Relaxed structures: CaWO4

The amount of Sb in CaWO4 was varied, by putting it in place of one W atom in cells of 48 and 24 atoms. In each cell the atoms and the lattice relaxed.

Sb substituting for W in CaWO4 (I41/a), 12.5% Sb, spin-polarized, relaxed in r2SCAN:
{"group": "I-4", "cell": {"a": 7.421, "c": 22.612}, "sites": [["Ca", "4e", 0, 0, 0.251], ["Ca", "4f", 0, 0.5, 0.0011], ["Ca", "8g", 0.2492, 0.7508, 0.1247], ["O", "8g", 0.0298, 0.7903, 0.0465], ["O", "8g", 0.0407, 0.8021, 0.5432], ["O", "8g", 0.046, 0.3028, 0.2929], ["O", "8g", 0.047, 0.7101, 0.4181], ["O", "8g", 0.0475, 0.3028, 0.7927], ["O", "8g", 0.0484, 0.7074, 0.9192], ["O", "8g", 0.0541, 0.2067, 0.1685], ["O", "8g", 0.0586, 0.2092, 0.6667], ["Sb", "2a", 0, 0, 0], ["W", "2b", 0, 0, 0.5], ["W", "2c", 0, 0.5, 0.25], ["W", "2d", 0, 0.5, 0.75], ["W", "8g", 0.2457, 0.2492, 0.1228]]}

Sb substituting for W in CaWO4 (I41/a), 12.5% Sb, spin-polarized, relaxed in PBEsol:
{"group": "I-4", "cell": {"a": 7.392, "c": 22.411}, "sites": [["Ca", "4e", 0, 0, 0.2514], ["Ca", "4f", 0, 0.5, 0.0012], ["Ca", "8g", 0.2491, 0.2496, 0.8755], ["O", "8g", 0.0232, 0.7886, 0.0479], ["O", "8g", 0.0376, 0.8004, 0.5438], ["O", "8g", 0.0434, 0.7115, 0.4189], ["O", "8g", 0.0447, 0.7084, 0.9201], ["O", "8g", 0.0466, 0.3015, 0.2933], ["O", "8g", 0.0487, 0.3014, 0.793], ["O", "8g", 0.0536, 0.2077, 0.169], ["O", "8g", 0.0601, 0.211, 0.6665], ["Sb", "2a", 0, 0, 0], ["W", "2b", 0, 0, 0.5], ["W", "2c", 0, 0.5, 0.25], ["W", "2d", 0, 0.5, 0.75], ["W", "8g", 0.2438, 0.2486, 0.1215]]}

Sb substituting for W in CaWO4 (I41/a), 25% Sb, spin-polarized, relaxed in r2SCAN:
24
Lattice="-2.6343 2.5902 -5.6104 2.6343 -2.5902 -5.6104 -5.3484 -5.2602 0" pbc="T T T"
W -2.698 -2.588 -11.148
O -3.947 -3.514 -10.254
O -1.39 -1.757 -10.215
Ca -0.02 -2.61 -8.398
O -3.492 -3.989 -7.461
O -1.771 -1.314 -7.42
O -6.142 -4.077 -6.555
O -0.869 -3.975 -6.575
O -4.515 -1.223 -6.555
O 0.829 -1.245 -6.575
Ca -7.975 -2.676 -5.609
Ca -2.682 -2.625 -5.609
W 0.024 -0.042 -5.538
O -4.075 -4.377 -4.644
O -1.284 -0.874 -4.605
O -1.304 -3.59 -3.859
O 1.265 -1.63 -3.859
O -6.6 -3.495 -3.786
O -4.056 -1.805 -3.786
Sb -0.02 -2.61 -2.888
Ca -2.694 -5.24 -2.808
W -5.328 -2.65 -2.843
O -4.53 -3.901 -1.85
O -0.903 -1.316 -1.81

Sb substituting for W in CaWO4 (I41/a), 25% Sb, spin-polarized, relaxed in PBEsol:
24
Lattice="-2.621 2.6261 -5.5755 2.621 -2.6261 -5.5755 -5.2289 -5.2392 0" pbc="T T T"
O -3.837 -3.457 -10.21
O -1.362 -1.77 -10.139
Ca 0.003 -2.623 -8.341
Sb -2.618 0.003 -8.34
O -3.435 -3.973 -7.406
O -1.664 -1.268 -7.293
O -0.871 -3.985 -6.566
O 0.878 -1.261 -6.566
O -6.057 -3.998 -6.549
O -4.407 -1.235 -6.549
W 0.017 -5.2 -5.59
Ca -2.612 -2.622 -5.575
Ca 2.618 -2.623 -5.575
W -0.011 -0.045 -5.59
O -4.007 -4.402 -4.635
O -1.252 -0.85 -4.564
O -1.278 -3.563 -3.814
O -6.498 -3.427 -3.773
O -3.966 -1.806 -3.773
O 1.284 -1.683 -3.814
Ca -2.611 -5.242 -2.806
W -5.232 -2.616 -2.794
O -4.409 -3.886 -1.83
O -0.951 -1.352 -1.717
